Relaxed structures: WAs2

Films of WAs2 were cut with (010) or (110) faces. Each has the bulk's composition, and bare surfaces. The in-plane lattice was held at the bulk's, and all atoms relaxed.

The (010) surface of WAs2 (Cmc21), 11.7 Å film, relaxed in r2SCAN (VASP):
12
Lattice="5.3084 0 0 0 3.299 0 0 0 23.6881" pbc="T T F"
As 3.94 0 6.451
As 1.976 0 8.041
W 5.251 1.65 7.95
As 4.613 0 9.75
W 2.629 1.65 9.97
As 1.102 0 11.308
As 3.757 1.65 12.38
W 5.283 0 13.718
As 1.959 1.65 13.938
As 4.63 1.65 15.647
W 2.597 0 15.738
As 1.286 1.65 17.237

The (010) surface of WAs2 (Cmc21), 11.7 Å film, relaxed in PBEsol (VASP):
12
Lattice="5.2821 0 0 0 3.2633 0 0 0 23.6881" pbc="T T F"
As 3.928 0 6.448
As 1.962 0 8.036
W 5.223 1.632 7.965
As 4.589 0 9.767
W 2.606 1.632 9.968
As 1.107 0 11.342
As 3.748 1.632 12.346
W 5.248 0 13.72
As 1.948 1.632 13.921
W 2.582 0 15.723
As 4.603 1.632 15.652
As 1.287 1.632 17.24

The (110) surface of WAs2 (Cmc21), 12.6 Å film, relaxed in r2SCAN (VASP):
24
Lattice="5.3084 0 0 0 6.0951 0 0 0 24.9871" pbc="T T F"
W 2.756 4.938 6.748
As 3.734 2.82 7.154
As 1.913 1.096 7.405
As 4.636 5.798 7.935
As 1.106 4.206 8.384
W 0.011 1.92 9.01
W 2.669 5.924 9.645
As 3.785 3.639 10.279
As 2.001 2.073 10.682
As 4.65 0.559 11.117
As 1.131 5.104 11.554
W 0.015 2.819 12.187
W 2.669 0.699 12.8
As 3.785 4.51 13.433
As 1.995 2.96 13.87
As 4.655 1.445 14.305
As 1.131 5.975 14.708
W 0.015 3.689 15.342
W 2.665 1.599 15.977
As 3.76 5.407 16.603
As 1.981 3.815 17.052
As 4.567 2.422 17.582
As 1.08 0.699 17.833
W 0.102 4.676 18.239

The (110) surface of WAs2 (Cmc21), 12.6 Å film, relaxed in PBEsol (VASP):
24
Lattice="5.2821 0 0 0 6.0776 0 0 0 24.9871" pbc="T T F"
W 2.723 4.937 6.793
As 3.727 2.834 7.224
As 1.892 1.108 7.453
As 4.619 5.797 7.953
As 1.106 4.183 8.443
W 0.003 1.924 9.06
W 2.646 5.924 9.672
As 3.779 3.67 10.288
As 1.997 2.085 10.701
As 4.625 0.55 11.137
As 1.137 5.067 11.571
W 0.011 2.808 12.188
W 2.652 0.7 12.799
As 3.778 4.519 13.416
As 1.984 2.958 13.85
As 4.638 1.424 14.286
As 1.138 5.916 14.699
W 0.005 3.662 15.315
W 2.644 1.584 15.927
As 3.747 5.403 16.544
As 1.978 3.789 17.034
As 4.533 2.4 17.534
As 1.086 0.674 17.763
W 0.082 4.648 18.194
